Relaxed structures: WSi5C6

In WSi5C6, every Si atom was replaced by Ge or Ta. Each began in the structure of WSi5C6, and the atoms and the lattice relaxed within its symmetry.

WSi5C6 (C222), relaxed in PBEsol:
{"group": "C222", "cell": {"a": 4.426, "b": 13.275, "c": 4.441}, "sites": [["C", "4k", 0.25, 0.25, 0.7463], ["C", "8l", 0.2396, 0.0878, 0.2384], ["Si", "2a", 0, 0, 0], ["Si", "4g", 0, 0.3306, 0], ["Si", "4h", 0, 0.1681, 0.5], ["W", "2c", 0, 0.5, 0.5]]}

WSi5C6 (C222), relaxed in r2SCAN+SOC:
{"group": "C222", "cell": {"a": 4.426, "b": 13.327, "c": 4.442}, "sites": [["C", "4k", 0.25, 0.25, 0.7459], ["C", "8l", 0.2393, 0.0881, 0.238], ["Si", "2a", 0, 0, 0], ["Si", "4g", 0, 0.3304, 0], ["Si", "4h", 0, 0.1682, 0.5], ["W", "2c", 0, 0.5, 0.5]]}

WSi5C6 (C222), relaxed in HSE06:
{"group": "C222", "cell": {"a": 4.382, "b": 13.368, "c": 4.448}, "sites": [["C", "4k", 0.25, 0.25, 0.7442], ["C", "8l", 0.2412, 0.0881, 0.2369], ["Si", "2a", 0, 0, 0], ["Si", "4g", 0, 0.3294, 0], ["Si", "4h", 0, 0.1674, 0.5], ["W", "2c", 0, 0.5, 0.5]]}

WGe5C6 (C222), relaxed in PBEsol:
{"group": "C222", "cell": {"a": 4.597, "b": 13.953, "c": 4.608}, "sites": [["C", "4k", 0.25, 0.25, 0.749], ["C", "8l", 0.2495, 0.4154, 0.2498], ["Ge", "2a", 0, 0, 0], ["Ge", "4g", 0, 0.3315, 0], ["Ge", "4h", 0, 0.1677, 0.5], ["W", "2c", 0, 0.5, 0.5]]}

WGe5C6 (C222), relaxed in r2SCAN+SOC:
{"group": "C222", "cell": {"a": 4.604, "b": 13.978, "c": 4.614}, "sites": [["C", "4k", 0.25, 0.25, 0.7488], ["C", "8l", 0.2499, 0.4152, 0.2494], ["Ge", "2a", 0, 0, 0], ["Ge", "4g", 0, 0.3314, 0], ["Ge", "4h", 0, 0.1679, 0.5], ["W", "2c", 0, 0.5, 0.5]]}

WGe5C6 (C222), relaxed in HSE06:
{"group": "C222", "cell": {"a": 4.587, "b": 13.98, "c": 4.609}, "sites": [["C", "4k", 0.25, 0.25, 0.7483], ["C", "8l", 0.2494, 0.4153, 0.2492], ["Ge", "2a", 0, 0, 0], ["Ge", "4g", 0, 0.3312, 0], ["Ge", "4h", 0, 0.1677, 0.5], ["W", "2c", 0, 0.5, 0.5]]}

WTa5C6 (C222), relaxed in PBEsol:
{"group": "C222", "cell": {"a": 4.767, "b": 14.312, "c": 4.765}, "sites": [["C", "4k", 0.25, 0.25, 0.7512], ["C", "8l", 0.2448, 0.4187, 0.2559], ["Ta", "2a", 0, 0, 0], ["Ta", "4g", 0, 0.3339, 0], ["Ta", "4h", 0, 0.1668, 0.5], ["W", "2c", 0, 0.5, 0.5]]}

WTa5C6 (C222), relaxed in r2SCAN+SOC:
{"group": "C222", "cell": {"a": 4.782, "b": 14.376, "c": 4.786}, "sites": [["C", "4k", 0.25, 0.25, 0.751], ["C", "8l", 0.2447, 0.4187, 0.2558], ["Ta", "2a", 0, 0, 0], ["Ta", "4g", 0, 0.3338, 0], ["Ta", "4h", 0, 0.1668, 0.5], ["W", "2c", 0, 0.5, 0.5]]}

WTa5C6 (C222), relaxed in HSE06:
{"group": "C222", "cell": {"a": 4.771, "b": 14.353, "c": 4.777}, "sites": [["C", "4k", 0.25, 0.25, 0.7511], ["C", "8l", 0.2443, 0.4188, 0.2563], ["Ta", "2a", 0, 0, 0], ["Ta", "4g", 0, 0.3339, 0], ["Ta", "4h", 0, 0.1668, 0.5], ["W", "2c", 0, 0.5, 0.5]]}

WGe5C6 (C222), held on the lattice of WSi5C6, relaxed in r2SCAN:
{"group": "C222", "cell": {"a": 4.427, "b": 13.327, "c": 4.443}, "sites": [["C", "4k", 0.25, 0.25, 0.7474], ["C", "8l", 0.2461, 0.0859, 0.2446], ["Ge", "2a", 0, 0, 0], ["Ge", "4g", 0, 0.331, 0], ["Ge", "4h", 0, 0.1677, 0.5], ["W", "2c", 0, 0.5, 0.5]]}

WGe5C6 (C222), held on the lattice of WSi5C6, relaxed in PBEsol:
{"group": "C222", "cell": {"a": 4.426, "b": 13.275, "c": 4.441}, "sites": [["C", "4k", 0.25, 0.25, 0.7476], ["C", "8l", 0.2462, 0.0858, 0.2449], ["Ge", "2a", 0, 0, 0], ["Ge", "4g", 0, 0.3311, 0], ["Ge", "4h", 0, 0.1676, 0.5], ["W", "2c", 0, 0.5, 0.5]]}

WGe5C6 (C222), held on the lattice of WSi5C6, relaxed in r2SCAN+SOC:
{"group": "C222", "cell": {"a": 4.426, "b": 13.328, "c": 4.441}, "sites": [["C", "4k", 0.25, 0.25, 0.7474], ["C", "8l", 0.2461, 0.0859, 0.2446], ["Ge", "2a", 0, 0, 0], ["Ge", "4g", 0, 0.331, 0], ["Ge", "4h", 0, 0.1677, 0.5], ["W", "2c", 0, 0.5, 0.5]]}

WGe5C6 (C222), held on the lattice of WSi5C6, relaxed in HSE06:
{"group": "C222", "cell": {"a": 4.38, "b": 13.366, "c": 4.45}, "sites": [["C", "4k", 0.25, 0.25, 0.7461], ["C", "8l", 0.2473, 0.0859, 0.2439], ["Ge", "2a", 0, 0, 0], ["Ge", "4g", 0, 0.3303, 0], ["Ge", "4h", 0, 0.1672, 0.5], ["W", "2c", 0, 0.5, 0.5]]}
